Relaxed structures: Ge7C

One point defect at a time was put into strained Ge7C: C vacancy; Ge vacancy (site 1 of 3). The perfect cell has 32 atoms. Its lattice was held, and the atoms relaxed.

Ge7C (R3m), under -1.6% of biaxial strain in the (111) plane, relaxed in PBEsol (GPAW):
{"group": "R3m", "cell": {"a": 7.532, "c": 9.451}, "sites": [["C", "3a", 0, 0, 0.0012], ["Ge", "3a", 0, 0, 0.7789], ["Ge", "9b", 0.0329, 0.5164, 0.7419], ["Ge", "9b", 0.1677, 0.3353, 0.3314]]}

A neutral C vacancy in Ge7C (R3m), under -1.6% of biaxial strain in the (111) plane, 32-atom cell, relaxed in PBEsol (GPAW):
{"group": "R3m", "cell": {"a": 15.063, "c": 9.451}, "sites": [["C", "9b", 0.0002, 0.5001, 0.0005], ["Ge", "3a", 0, 0, 0.7992], ["Ge", "9b", 0.004, 0.502, 0.7802], ["Ge", "9b", 0.0796, 0.1592, 0.6604], ["Ge", "9b", 0.0915, 0.183, 0.4036], ["Ge", "9b", 0.1316, 0.0658, 0.0689], ["Ge", "9b", 0.173, 0.0865, 0.3236], ["Ge", "18c", 0.0886, 0.416, 0.6707], ["Ge", "18c", 0.095, 0.4102, 0.4106]]}

A neutral Ge vacancy (site 1 of 3) in Ge7C (R3m), under -1.6% of biaxial strain in the (111) plane, 32-atom cell, relaxed in PBEsol (GPAW) (doubtful: the result may have an error that comes from the set-up or the analysis):
31
Lattice="-7.5317 4.3484 3.1503 -7.5317 -4.3484 -3.1503 0 -8.6969 3.1503" pbc="T T T"
Ge -7.505 -4.333 -1.089
Ge -9.612 -7.482 -0.694
Ge -5.443 -7.486 -0.702
Ge -11.286 -4.583 -0.694
Ge -3.857 -4.534 -0.655
Ge -5.855 -1.073 -0.655
Ge -9.205 -0.971 -0.702
Ge -1.703 -0.983 -0.699
Ge -5.658 -9.816 0.012
Ge -7.512 -6.502 0.035
C -3.762 -6.488 0.007
Ge -9.387 -3.255 0.035
Ge -11.33 0.007 0.012
C -7.5 -0.014 0.007
C -11.071 -6.392 0.086
Ge -5.789 -3.342 0.343
Ge -11.306 -6.527 2.048
Ge -3.893 -6.386 2.09
Ge -7.477 -0.179 2.09
Ge -7.518 -6.736 2.473
Ge -9.593 -3.143 2.473
Ge -5.833 -4.995 2.972
Ge -7.242 -2.554 2.972
Ge -1.893 -5.446 3.142
Ge -5.663 1.084 3.142
Ge -3.812 -8.64 3.174
Ge -9.448 -5.455 3.195
Ge -9.388 1.019 3.174
Ge -5.882 -5.298 5.475
Ge -7.529 -2.445 5.475
C -7.536 -4.351 6.271
